Relaxed structures: WSi2

The crystal structure of WSi2 was changed from P6222 to MoSi2 type, AlB2 type or fluorite. The composition was held, and the atoms and the lattice relaxed within each structure's symmetry.

WSi2 (I4/mmm), relaxed in optB88-vdW (Quantum ESPRESSO):
{"group": "I4/mmm", "cell": {"a": 3.248, "c": 7.898}, "sites": [["Si", "4e", 0, 0, 0.3352], ["W", "2a", 0, 0, 0]]}

WSi2 (P6/mmm), unstable to distortion according to a learned potential, relaxed in PBE (VASP):
{"group": "P6/mmm", "cell": {"a": 4.343, "c": 2.593}, "sites": [["Si", "2d", "1/3", "2/3", 0.5], ["W", "1a", 0, 0, 0]]}

WSi2 (P6/mmm), unstable to distortion according to a learned potential, relaxed in optB88-vdW (Quantum ESPRESSO):
{"group": "P6/mmm", "cell": {"a": 4.378, "c": 2.602}, "sites": [["Si", "2d", "1/3", "2/3", 0.5], ["W", "1a", 0, 0, 0]]}

WSi2 (Fm-3m), unstable to distortion according to a learned potential, relaxed in optB88-vdW (Quantum ESPRESSO):
{"group": "Fm-3m", "cell": {"a": 5.917}, "sites": [["Si", "8c", 0.25, 0.25, 0.25], ["W", "4a", 0, 0, 0]]}
